Relaxed structures: CeAgZnAs2

One point defect at a time was put into CeAgZnAs2: Ag-on-As antisite (4-fold site); Ce vacancy. The perfect cell has 30 atoms. Its lattice was held, and the atoms relaxed.

CeAgZnAs2 (P3m1), spin-polarized, relaxed in PBE:
{"group": "P3m1", "cell": {"a": 4.324, "c": 6.917}, "sites": [["Ag", "1c", "2/3", "1/3", 0.6369], ["As", "1a", 0, 0, 0.7543], ["As", "1c", "2/3", "1/3", 0.244], ["Ce", "1b", "1/3", "2/3", 0.9914], ["Zn", "1a", 0, 0, 0.3735]]}

A neutral Ag-on-As antisite (4-fold site) in CeAgZnAs2 (P3m1), 30-atom cell, spin-polarized, relaxed in PBE:
{"group": "P31m", "cell": {"a": 7.49, "c": 13.833}, "sites": [["Ag", "1a", 0, 0, 0.3881], ["Ag", "3c", 0, 0.658, 0.3132], ["Ag", "3c", 0, 0.6667, 0.819], ["As", "1a", 0, 0, 0.8772], ["As", "2b", "1/3", "2/3", 0.3755], ["As", "2b", "1/3", "2/3", 0.8767], ["As", "3c", 0, 0.6693, 0.1198], ["As", "3c", 0, 0.6707, 0.623], ["Ce", "3c", 0, 0.3335, 0.9948], ["Ce", "3c", 0, 0.3465, 0.4989], ["Zn", "1a", 0, 0, 0.1977], ["Zn", "1a", 0, 0, 0.6851], ["Zn", "2b", "1/3", "2/3", 0.1833], ["Zn", "2b", "1/3", "2/3", 0.6871]]}

A neutral Ce vacancy in CeAgZnAs2 (P3m1), 30-atom cell, spin-polarized, relaxed in PBE:
{"group": "P31m", "cell": {"a": 7.49, "c": 13.833}, "sites": [["Ag", "3c", 0, 0.3314, 0.3222], ["Ag", "3c", 0, 0.3331, 0.8132], ["As", "3c", 0, 0.3322, 0.1225], ["As", "3c", 0, 0.3347, 0.6182], ["As", "3c", 0, 0.6638, 0.382], ["As", "3c", 0, 0.6667, 0.8787], ["Ce", "1a", 0, 0, 0.9948], ["Ce", "2b", "1/3", "2/3", 0.4939], ["Ce", "2b", "1/3", "2/3", 0.9953], ["Zn", "3c", 0, 0.6622, 0.6783], ["Zn", "3c", 0, 0.6643, 0.1953]]}
